Relaxed structures: Sn3S2Se3Te

In a sheet of Sn3S2Se3Te, a fraction x of the Sn atoms was replaced by Ge. Every composition used one cell of 9 atoms with 3 of these sites, and the atoms and the in-plane lattice relaxed.

A sheet of Sn2GeS2Se3Te, relaxed in PBE (VASP):
9
Lattice="-10.033 -0.038 0 0.7063 -3.66 0 0 0 16.4609" pbc="T T F"
Te -0.702 -2.034 6.402
S -6.955 -3.24 6.926
S -4.449 -0.859 7.021
Sn -8.499 -1.64 8.303
Ge -5.052 -2.873 8.401
Sn -2.271 -0.438 8.383
Se -6.39 -1.233 9.94
Se -0.006 -0.001 9.889
Se -2.983 -2.474 9.977

A sheet of SnGe2S2Se3Te, relaxed in PBE (VASP):
9
Lattice="-9.8763 -0.0503 0 0.6905 -3.578 0 0 0 16.3921" pbc="T T F"
Te -0.711 -1.993 6.516
S -7.062 -3.218 6.883
S -4.164 -0.804 6.936
Ge -8.441 -1.629 8.243
Sn -4.969 -2.814 8.337
Ge -2.16 -0.417 8.402
Se -9.17 -3.625 9.746
Se -2.747 -2.386 9.927
Se -6.505 -1.255 9.921

A sheet of Ge3S2Se3Te, relaxed in PBE (VASP):
9
Lattice="-9.6427 -0.0527 0 0.6728 -3.4865 0 0 0 16.3233" pbc="T T F"
Te -0.687 -1.941 6.434
S -6.776 -3.116 6.868
S -4.175 -0.806 6.977
Ge -8.195 -1.582 8.192
Ge -4.868 -2.748 8.308
Ge -2.173 -0.419 8.385
Se -8.932 -3.532 9.704
Se -6.253 -1.207 9.826
Se -2.79 -2.347 9.883
